Relaxed structures: Bi2RuVO6

Hydrostatic pressure was applied to Bi2RuVO6. The atoms and the lattice relaxed at each pressure.

Bi2RuVO6 (P4/mmm), spin-polarized, unstable to distortion according to a learned potential, relaxed in r2SCAN (our DFT code) (doubtful):
{"group": "P4/mmm", "cell": {"a": 5.472, "c": 4.013}, "sites": [["Bi", "2f", 0, 0.5, 0], ["O", "1a", 0, 0, 0], ["O", "1c", 0.5, 0.5, 0], ["O", "4k", 0.2542, 0.2542, 0.5], ["Ru", "1b", 0, 0, 0.5], ["V", "1d", 0.5, 0.5, 0.5]]}

Bi2RuVO6 (P4/mmm), at 4 GPa, spin-polarized, relaxed in PBEsol (VASP):
{"group": "P4/mmm", "cell": {"a": 5.411, "c": 3.95}, "sites": [["Bi", "2f", 0, 0.5, 0], ["O", "1a", 0, 0, 0], ["O", "1c", 0.5, 0.5, 0], ["O", "4k", 0.255, 0.255, 0.5], ["Ru", "1b", 0, 0, 0.5], ["V", "1d", 0.5, 0.5, 0.5]]}

Bi2RuVO6 (P4/mmm), at 4 GPa, spin-polarized, relaxed in r2SCAN (our DFT code) (doubtful):
{"group": "P4/mmm", "cell": {"a": 5.443, "c": 3.979}, "sites": [["Bi", "2f", 0, 0.5, 0], ["O", "1a", 0, 0, 0], ["O", "1c", 0.5, 0.5, 0], ["O", "4k", 0.2456, 0.2456, 0.5], ["Ru", "1d", 0.5, 0.5, 0.5], ["V", "1b", 0, 0, 0.5]]}

Bi2RuVO6 (P4/mmm), at 8 GPa, spin-polarized, relaxed in PBEsol (VASP):
{"group": "P4/mmm", "cell": {"a": 5.384, "c": 3.922}, "sites": [["Bi", "2f", 0, 0.5, 0], ["O", "1a", 0, 0, 0], ["O", "1c", 0.5, 0.5, 0], ["O", "4k", 0.255, 0.255, 0.5], ["Ru", "1b", 0, 0, 0.5], ["V", "1d", 0.5, 0.5, 0.5]]}

Bi2RuVO6 (P4/mmm), at 8 GPa, spin-polarized, relaxed in r2SCAN (our DFT code) (doubtful):
{"group": "P4/mmm", "cell": {"a": 5.415, "c": 3.949}, "sites": [["Bi", "2f", 0, 0.5, 0], ["O", "1a", 0, 0, 0], ["O", "1c", 0.5, 0.5, 0], ["O", "4k", 0.2545, 0.2545, 0.5], ["Ru", "1b", 0, 0, 0.5], ["V", "1d", 0.5, 0.5, 0.5]]}

Bi2RuVO6 (P4/mmm), at 12 GPa, spin-polarized, relaxed in PBEsol (VASP):
{"group": "P4/mmm", "cell": {"a": 5.359, "c": 3.896}, "sites": [["Bi", "2f", 0, 0.5, 0], ["O", "1a", 0, 0, 0], ["O", "1c", 0.5, 0.5, 0], ["O", "4k", 0.2449, 0.2449, 0.5], ["Ru", "1d", 0.5, 0.5, 0.5], ["V", "1b", 0, 0, 0.5]]}

Bi2RuVO6 (P4/mmm), at 12 GPa, spin-polarized, relaxed in r2SCAN (our DFT code) (doubtful):
{"group": "P4/mmm", "cell": {"a": 5.39, "c": 3.921}, "sites": [["Bi", "2f", 0, 0.5, 0], ["O", "1a", 0, 0, 0], ["O", "1c", 0.5, 0.5, 0], ["O", "4k", 0.2453, 0.2453, 0.5], ["Ru", "1d", 0.5, 0.5, 0.5], ["V", "1b", 0, 0, 0.5]]}
